Relaxed structures: HfPtSi

Biaxial strain was applied to HfPtSi in the (001) plane. Positive strain is tensile. The atoms and the rest of the lattice relaxed, so that the only stress is the imposed one.

HfPtSi (Pnma), +0.5% biaxial strain in the (001) plane, relaxed in PBEsol:
{"group": "Pnma", "cell": {"a": 6.563, "b": 3.885, "c": 7.474}, "sites": [["Hf", "4c", 0.025, 0.25, 0.8228], ["Pt", "4c", 0.1447, 0.25, 0.4361], ["Si", "4c", 0.2391, 0.75, 0.6229]]}

HfPtSi (Pnma), +1% biaxial strain in the (001) plane, relaxed in PBEsol:
{"group": "Pnma", "cell": {"a": 6.596, "b": 3.905, "c": 7.448}, "sites": [["Hf", "4c", 0.0244, 0.25, 0.8224], ["Pt", "4c", 0.1447, 0.25, 0.4366], ["Si", "4c", 0.2391, 0.75, 0.6227]]}

HfPtSi (Pnma), +1.5% biaxial strain in the (001) plane, relaxed in PBEsol:
{"group": "Pnma", "cell": {"a": 6.629, "b": 3.924, "c": 7.423}, "sites": [["Hf", "4c", 0.0237, 0.25, 0.822], ["Pt", "4c", 0.1446, 0.25, 0.437], ["Si", "4c", 0.2392, 0.75, 0.6224]]}

HfPtSi (Pnma), +1.5% biaxial strain in the (001) plane, other dimensions held, relaxed in PBEsol:
{"group": "Pnma", "cell": {"a": 6.629, "b": 3.924, "c": 7.5}, "sites": [["Hf", "4c", 0.0244, 0.25, 0.8222], ["Pt", "4c", 0.1447, 0.25, 0.4363], ["Si", "4c", 0.239, 0.75, 0.6224]]}
